Relaxed structures from a DFT study of a vacancy on O's site in ZrO2 (P21/c); threefold O site

They can include metastable forms, forms that only their symmetry keeps from distorting, and reference structures, such as a clean host or a free molecule. Many lattices were held, and may come from another functional.

A supercell with the defect (47 O and 24 Zr atoms, charge +2), relaxed in r2SCAN:
71
Lattice="6.0116 -5.229 -5.2649 6.0116 5.229 -5.2649 9.4467 0 5.2437" pbc="T T T"
Zr 12.881 0.131 -9.14
O 11.682 1.325 -7.884
O 11.881 -1.327 -7.801
O 8.601 0.929 -7.084
Zr 10.283 -0.234 -6.762
Zr 15.617 -0.298 -6.742
Zr 7.326 -2.818 -6.352
Zr 7.35 2.398 -6.387
O 9.07 -1.737 -6.065
O 14.209 -1.602 -6.047
O 9.026 3.569 -5.99
O 16.133 1.234 -5.393
O 10.862 1.321 -5.335
O 11.404 -1.258 -5.165
O 6.228 3.942 -5.198
O 6.251 -1.277 -5.132
O 16.615 -1.307 -5.145
O 13.358 1.519 -4.721
O 8.075 -3.502 -4.385
O 8.053 1.8 -4.41
Zr 9.806 -2.397 -4.154
Zr 14.991 -2.388 -4.158
Zr 14.984 2.777 -4.208
Zr 9.76 2.838 -4.12
Zr 12.066 0.201 -3.757
Zr 6.904 0.227 -3.733
Zr 17.274 0.218 -3.732
O 8.65 -0.837 -3.476
O 13.768 -0.949 -3.399
O 18.993 -0.88 -3.426
O 8.605 4.462 -3.293
O 15.68 1.329 -2.785
O 10.466 -3.902 -2.733
O 10.496 1.331 -2.743
O 5.328 1.364 -2.74
O 10.978 -1.352 -2.529
O 5.769 -1.292 -2.513
O 16.148 -1.34 -2.523
O 10.993 3.856 -2.514
O 12.831 -4.326 -1.879
O 12.899 0.947 -1.934
O 2.485 0.903 -1.822
O 7.67 0.882 -1.811
Zr 9.392 -0.224 -1.552
Zr 14.571 -0.221 -1.553
Zr 4.192 -0.16 -1.533
Zr 11.662 -2.812 -1.112
Zr 11.671 2.335 -1.108
Zr 6.501 2.416 -1.116
Zr 6.354 -2.659 -1.007
O 8.221 -1.855 -0.931
O 13.349 -1.678 -0.76
O 13.34 3.513 -0.809
O 15.235 1.27 -0.15
O 15.187 -3.975 -0.141
O 4.917 1.294 -0.111
O 10.068 1.25 -0.129
O 5.365 -1.254 0.126
O 10.5 -1.304 0.098
O 12.457 -3.523 0.791
O 7.272 1.728 0.77
O 12.425 1.668 0.773
Zr 14.133 -2.372 1.097
Zr 14.108 2.809 1.079
Zr 11.171 0.197 1.513
Zr 6.073 0.271 1.505
O 7.734 -0.962 1.757
O 12.884 -0.922 1.846
O 9.614 1.342 2.499
O 10.088 -1.357 2.714
Zr 8.515 -0.239 3.68

A supercell with the defect (95 O and 48 Zr atoms, charge +2), relaxed in r2SCAN:
143
Lattice="-4.2939 10.4579 -5.2507 -4.2939 -10.4579 -5.2507 -6.8705 0 10.5227" pbc="T T T"
Zr -7.718 0.118 -9.116
O -8.913 1.312 -7.865
O -8.738 -1.345 -7.781
O -6.912 -4.321 -7.07
Zr -10.336 -0.228 -6.756
Zr -8.101 -2.824 -6.353
Zr -8.233 2.561 -6.251
O -6.358 3.34 -6.184
O -6.416 -1.584 -6.024
O -4.555 -9.206 -5.364
O -4.534 -3.962 -5.36
O -4.515 1.223 -5.372
O -4.531 6.48 -5.373
O -9.724 1.289 -5.33
O -9.207 -1.264 -5.132
O -7.276 1.568 -4.639
O -7.34 -3.485 -4.459
O -7.375 6.98 -4.413
Zr -5.62 -7.606 -4.151
Zr -5.621 2.792 -4.17
Zr -5.647 8.032 -4.154
Zr -10.789 -2.394 -4.136
Zr -5.634 -2.382 -4.133
Zr -8.554 -4.995 -3.74
Zr -3.396 -5.01 -3.717
Zr -8.55 0.206 -3.716
Zr -3.372 0.222 -3.712
Zr -3.396 5.439 -3.727
Zr -8.551 5.462 -3.693
O -6.837 4.289 -3.48
O -6.825 -6.091 -3.449
O -11.973 -0.879 -3.413
O -6.84 -0.915 -3.385
O -10.126 -3.877 -2.732
O -4.972 -3.861 -2.728
O -10.12 1.343 -2.715
O -4.964 1.352 -2.747
O -4.968 6.568 -2.743
O -4.538 -6.541 -2.51
O -9.643 -1.335 -2.49
O -4.483 -1.331 -2.509
O -9.639 3.883 -2.502
O -4.479 3.885 -2.514
O -7.75 0.939 -1.862
O -2.669 -4.413 -1.768
O -7.804 -4.32 -1.82
O -12.963 0.863 -1.768
O -2.641 0.87 -1.805
O -7.775 6.1 -1.817
Zr -6.113 -5.404 -1.528
Zr -11.22 -0.208 -1.499
Zr -6.057 -0.216 -1.513
Zr -6.048 5.001 -1.527
Zr -8.987 -2.81 -1.077
Zr -3.834 -2.833 -1.098
Zr -8.968 2.406 -1.09
Zr -3.814 2.404 -1.095
Zr -8.971 7.624 -1.089
O -7.237 -6.961 -0.798
O -2.09 -1.772 -0.835
O -7.263 -1.707 -0.776
O -7.24 3.504 -0.799
O -2.077 3.496 -0.791
O -7.229 8.722 -0.818
O -12.433 -1.7 -0.743
O -5.405 -3.967 -0.093
O -10.571 -3.933 -0.091
O -10.537 1.274 -0.09
O -5.363 1.274 -0.103
O -10.541 6.492 -0.094
O -5.382 6.502 -0.122
O -10.062 -6.486 0.124
O -4.918 -6.498 0.128
O -10.087 -1.262 0.148
O -4.906 -1.274 0.122
O -10.066 3.953 0.131
O -4.905 3.962 0.113
O -8.242 -8.714 0.842
O -8.223 -3.488 0.835
O -8.193 1.727 0.814
O -3.023 1.738 0.832
O -8.214 6.965 0.821
O -13.39 -3.46 0.851
O -13.393 1.718 0.912
Zr -6.538 -7.639 1.141
Zr -11.659 -2.399 1.124
Zr -6.487 -2.391 1.12
Zr -11.65 2.817 1.126
Zr -6.47 2.838 1.112
Zr -9.406 -5.01 1.535
Zr -9.373 0.232 1.525
Zr -4.232 0.218 1.531
Zr -9.395 5.433 1.533
O -7.677 -6.099 1.832
O -7.663 -0.869 1.832
O -2.46 -0.838 1.803
O -7.666 4.346 1.829
O -12.817 4.373 1.805
O -12.849 -0.79 1.969
O -10.973 -3.885 2.531
O -5.827 -3.882 2.54
O -10.998 1.312 2.547
O -5.801 1.344 2.526
O -10.981 6.546 2.531
O -5.323 -1.339 2.749
O -5.33 3.89 2.745
O -10.495 9.09 2.745
O -10.499 -6.583 2.763
O -10.457 -1.382 2.771
O -10.494 3.863 2.752
O -3.443 0.901 3.44
O -8.651 -4.403 3.478
O -8.66 0.859 3.465
O -8.639 6.103 3.457
Zr -12.064 -5.438 3.745
Zr -6.907 -0.223 3.745
Zr -12.075 4.998 3.727
Zr -6.904 5.014 3.738
Zr -6.909 -5.464 3.756
Zr -11.858 -0.309 3.792
Zr -9.838 -8.058 4.174
Zr -9.783 -2.89 4.188
Zr -9.811 2.405 4.168
Zr -4.677 2.398 4.154
Zr -9.83 7.598 4.151
O -8.076 -1.767 4.447
O -8.096 -7.008 4.457
O -8.095 3.49 4.451
O -6.255 1.271 5.149
O -10.946 9.164 5.338
O -10.918 -6.506 5.396
O -10.874 -1.308 5.391
O -5.76 -1.271 5.375
O -10.966 3.938 5.38
O -9.072 -3.491 6.113
O -9.087 1.763 6.099
Zr -7.327 -2.411 6.368
Zr -7.341 2.834 6.373
Zr -5.121 0.208 6.797
O -8.517 -0.867 7.063
O -8.532 4.363 7.08
O -6.689 1.339 7.783
Zr -7.794 -0.232 8.968

A supercell with the defect (47 O and 24 Zr atoms, charge +2), relaxed in HSE06:
71
Lattice="5.9601 -5.2327 -5.182 5.9601 5.2327 -5.182 9.4124 0 5.2144" pbc="T T T"
Zr 12.782 0.127 -8.993
O 11.794 -1.336 -7.676
O 11.596 1.316 -7.742
O 8.506 0.888 -6.942
Zr 15.514 -0.3 -6.615
Zr 10.206 -0.233 -6.65
Zr 7.269 -2.822 -6.252
Zr 7.288 2.397 -6.286
O 9.023 -1.776 -5.993
O 14.128 -1.631 -5.949
O 8.982 3.529 -5.918
O 16.027 1.226 -5.268
O 10.79 1.318 -5.232
O 6.203 -1.277 -5.061
O 11.325 -1.257 -5.074
O 6.179 3.947 -5.127
O 16.51 -1.307 -5.035
O 13.259 1.541 -4.601
O 8 -3.484 -4.284
O 7.973 1.827 -4.306
Zr 9.738 -2.408 -4.075
Zr 14.898 -2.396 -4.06
Zr 14.893 2.773 -4.111
Zr 9.693 2.831 -4.042
Zr 6.857 0.221 -3.665
Zr 11.989 0.192 -3.669
Zr 17.169 0.21 -3.626
O 8.611 -0.814 -3.432
O 18.908 -0.842 -3.352
O 13.704 -0.924 -3.335
O 8.563 4.485 -3.244
O 10.405 -3.905 -2.662
O 10.432 1.331 -2.669
O 15.584 1.331 -2.69
O 5.292 1.364 -2.683
O 10.909 -1.363 -2.471
O 5.73 -1.304 -2.474
O 10.926 3.849 -2.457
O 16.054 -1.35 -2.448
O 12.732 -4.369 -1.786
O 2.441 0.858 -1.758
O 12.798 0.905 -1.834
O 7.605 0.849 -1.74
Zr 4.167 -0.162 -1.504
Zr 9.337 -0.225 -1.505
Zr 14.488 -0.223 -1.487
Zr 11.595 -2.817 -1.059
Zr 11.604 2.337 -1.051
Zr 6.465 2.417 -1.08
Zr 6.324 -2.66 -0.976
O 8.192 -1.883 -0.915
O 13.288 3.477 -0.78
O 13.298 -1.723 -0.736
O 15.102 -3.984 -0.078
O 10.014 1.243 -0.086
O 4.893 1.289 -0.088
O 15.151 1.263 -0.086
O 5.337 -1.252 0.136
O 10.446 -1.304 0.121
O 12.336 1.707 0.842
O 7.219 1.756 0.81
O 12.366 -3.49 0.854
Zr 14.059 -2.38 1.126
Zr 14.038 2.806 1.114
Zr 11.117 0.191 1.535
Zr 6.049 0.264 1.505
O 7.718 -0.941 1.74
O 12.846 -0.886 1.836
O 9.571 1.343 2.51
O 10.045 -1.368 2.705
Zr 8.482 -0.242 3.663

A supercell with the defect (47 O and 24 Zr atoms, charge +2), relaxed in PBEsol:
71
Lattice="5.9911 -5.2155 -5.237 5.9911 5.2155 -5.237 9.3928 0 5.191" pbc="T T T"
Zr 12.829 0.134 -9.095
O 11.848 -1.328 -7.774
O 11.63 1.318 -7.844
O 8.561 0.9 -7.029
Zr 15.563 -0.304 -6.726
Zr 10.252 -0.242 -6.734
Zr 7.32 2.379 -6.352
Zr 7.298 -2.823 -6.319
O 9.046 -1.755 -6.057
O 14.159 -1.61 -6.044
O 9.008 3.528 -5.987
O 16.056 1.224 -5.373
O 10.819 1.308 -5.311
O 11.367 -1.26 -5.154
O 6.217 3.93 -5.183
O 6.239 -1.277 -5.115
O 16.559 -1.307 -5.142
O 13.298 1.531 -4.684
O 8.037 -3.484 -4.356
O 8.014 1.806 -4.378
Zr 14.937 -2.378 -4.158
Zr 14.929 2.774 -4.203
Zr 9.772 -2.39 -4.145
Zr 9.725 2.833 -4.11
Zr 6.873 0.227 -3.717
Zr 12.009 0.202 -3.747
Zr 17.192 0.218 -3.731
O 18.921 -0.86 -3.452
O 8.622 -0.825 -3.482
O 13.717 -0.934 -3.416
O 8.58 4.456 -3.302
O 15.601 1.323 -2.781
O 10.418 -3.894 -2.726
O 10.444 1.325 -2.735
O 5.304 1.36 -2.721
O 10.936 -1.356 -2.538
O 5.758 -1.295 -2.512
O 16.084 -1.343 -2.542
O 10.957 3.838 -2.525
O 12.765 -4.337 -1.869
O 12.829 0.914 -1.916
O 2.468 0.873 -1.794
O 7.633 0.86 -1.796
Zr 9.357 -0.233 -1.559
Zr 14.511 -0.233 -1.567
Zr 4.184 -0.171 -1.532
Zr 11.604 -2.816 -1.121
Zr 11.613 2.32 -1.117
Zr 6.47 2.4 -1.118
Zr 6.327 -2.66 -1.006
O 8.195 -1.87 -0.952
O 13.299 -1.702 -0.797
O 13.29 3.48 -0.844
O 15.105 -3.97 -0.16
O 15.155 1.26 -0.164
O 10.014 1.242 -0.138
O 4.891 1.286 -0.113
O 10.461 -1.301 0.07
O 5.343 -1.25 0.109
O 12.385 -3.497 0.783
O 7.235 1.735 0.766
O 12.356 1.682 0.77
Zr 14.048 2.805 1.047
Zr 14.072 -2.369 1.065
Zr 11.114 0.2 1.485
Zr 6.04 0.273 1.484
O 7.704 -0.948 1.717
O 12.836 -0.901 1.788
O 9.56 1.337 2.473
O 10.047 -1.362 2.667
Zr 8.476 -0.249 3.635
